KNaLi2Be4P4 (C2/m)

This crystal was built from NaLiBe2P2 (P-3m1) by replacing 50% of the Na by K in an ordered pattern.

Method
The DFT code relaxed the cell in HSE06, with the DFT code's soft PAW datasets, plane waves to 420 eV, Gaussian smearing of 0.02 eV, and energies, forces and stresses corrected to twice the k-points along each axis by r2SCAN's change. A copy was also relaxed with r2SCAN and the machine-learned potential PET-OMAD-S+D3(BJ).

Computing times, on virtual CPUs of a shared Intel Xeon server
Method | k-points | One run
HSE06 | 4×4×4 | 98 s on 2 CPUs
r2SCAN | 7×7×7 | 3.1 min on 1 CPU
r2SCAN+rVV10 | 7×7×7 | 2.1 min on 6 CPUs
LC-ωPBE | 4×4×4 | 2.7 min on 2 CPUs
PET-OMAD-S+D3(BJ) | n/a | under 1 s on 1 CPU
One run is the wall time to compute the 12-atom cell from scratch, at fixed geometry with those k-points, plus any analysis of its bands, orbitals and charges, which differs between methods. Semilocal runs correct the energies, forces and stresses of HSE06 and LC-ωPBE for a coarse k-mesh, and a single run's time leaves them out.

The formation energy's elemental references include orthorhombic P. The HSE06 k-mesh is coarse, which can put its gap about 0.05 eV off.

Properties
Band gap (eV): HSE06 gives 1.92, r2SCAN gives 1.52
Formation energy (eV/atom): HSE06 gives −0.563, r2SCAN gives −0.595, PET-OMAD-S+D3(BJ) gives −0.489
Volume per atom (Å³): HSE06 gives 16.35, r2SCAN gives 16.49, PET-OMAD-S+D3(BJ) gives 15.11
Bulk modulus (GPa): PET-OMAD-S+D3(BJ) gives 58

In HSE06 the gap is indirect. LC-ωPBE typically makes a semiconductor's gap 4.5 eV too wide. The hybrid LC-ωPBE in a DFT program disagrees on the band gap, giving 6.35 eV.

Stability
At 0 K, HSE06 finds no imaginary vibration at the zone centre. Its HSE06 energy of mixing from NaLiBe2P2 and KLiBe2P2 in the P-3m1 structure is +12 meV/atom.

Structure
data_KNaLi2Be4P4
_symmetry_space_group_name_H-M 'C2/m'
_symmetry_Int_Tables_number 12
_cell_length_a 18.036
_cell_length_b 3.659
_cell_length_c 6.348
_cell_angle_alpha 90
_cell_angle_beta 110.53
_cell_angle_gamma 90
loop_
_atom_site_label
_atom_site_fract_x
_atom_site_fract_y
_atom_site_fract_z
Li1 0.2503 0 0.2441
Be1 0.148 0 0.8151
Be2 0.6486 0 0.3169
K1 0 0 0
Na1 0 0.5 0.5
P1 0.3554 0 0.0226
P2 0.142 0 0.4781